Crystal record: Cu2Sb2Se5 (P-3m1)

This crystal was modelled from Cu2Sb2Te5 (P-3m1; itself made from Ge2Sb2Te5 by substitution) by replacing Te by Se.

PBE+D3(BJ): plane-wave DFT (VASP), gave the structure

Computing times, on virtual CPUs of a shared server
Method | k-points | One run
PBE+D3(BJ) (VASP) | 10×10×2 | 5 min on 1 CPU
r2SCAN+rVV10 (VASP) | 10×10×2 | 14 min on 6 CPUs
One run is the wall time to compute the 9-atom cell from scratch, at fixed geometry with those k-points, plus any analysis of its bands, orbitals and charges, which differs between methods.

The density of states is a broadened average over interpolated bands, and can be 20% or more from the value at the Fermi level itself.

Trigonal, P-3m1 (No. 164), with a = 3.830 Å, c = 15.074 Å
Cu 2d (2/3, 1/3, 0.0912)
Sb 2c (0, 0, 0.3047)
Se 1a (0, 0, 0), 2d (1/3, 2/3, 0.1795), 2d (2/3, 1/3, 0.4149)

Property | PBE+D3(BJ)
Formation energy (eV/atom) | −0.146
Volume per atom (Å³) | 21.27
Density of states at E_F (states/eV per atom) | 0.58

It has no band gap in PBE+D3(BJ), and the states at the Fermi level are mainly Se p and Cu d. With 14×14×3 k-points in place of 10×10×2, PBE+D3(BJ) gives a density of states at E_F of 0.64 states/eV per atom.